Crystal record: GdAsSO2 (Cm)

GdAsSO2 was built from GdBiO3 (Cm) by replacing 33.3% of the O by S in an ordered pattern, then replacing Bi by As.

How was it computed?
Structure relaxed by PBEsol in the program VASP. Relaxed separately: the machine-learned potential SevenNet-l3i5.

Computing times, on virtual CPUs of a shared Intel Xeon server
Method | k-points | One run
PBEsol (VASP) | 4×4×6 | 7.7 min on 16 CPUs
r2SCAN (VASP) | 4×4×6 | 7.2 min on 8 CPUs
SCAN0 (VASP) | 2×2×3 | 9 min on 12 CPUs
HSE06 (VASP) | 2×2×3 | 8.1 min on 12 CPUs
SevenNet-l3i5 | n/a | under 1 s on 1 CPU
One run is the wall time to compute the 10-atom cell from scratch, at fixed geometry with those k-points, plus any analysis of its bands, orbitals and charges, which differs between methods.

An atom moved by 1.6 Å as the cell relaxed, so its bonds may not be those that it was built with. The cell's proportions changed by 32% as it relaxed. The formation energy's elemental references include the S8 molecule. PBEsol: Without U the 4f levels lie too near the Fermi level. The spins were started parallel, and another order may lie lower.

Where are the atoms?
The crystal is monoclinic (Cm). Its primitive cell in extended XYZ format, in Å:
10
Lattice="4.2522 -4.5022 -0.0676 4.2522 4.5022 -0.0676 -0.089 0 4.4689" pbc="T T T"
S 1.672 0 0.173
S 4.07 0 2.439
O 4.336 -3.022 2.29
O 4.336 3.022 2.29
O 6.273 -1.372 4.221
O 6.273 1.372 4.221
Gd 4.173 -2.102 0.086
Gd 4.173 2.102 0.086
As 1.121 0 2.387
As 6.324 0 3.02

Gd has 4 O at 2.32 to 2.46 Å.

What does the calculation predict?
Property | Method and value
Formation energy (eV/atom) | PBEsol gives −1.905, SevenNet-l3i5 gives −1.847
Spin moment per atom (μB) | PBEsol gives 1.37
Volume per atom (Å³) | PBEsol gives 17.11, SevenNet-l3i5 gives 18.10

It has no band gap in PBEsol.

What is known of its stability?
At 0 K, SevenNet-l3i5 finds it unstable against strain.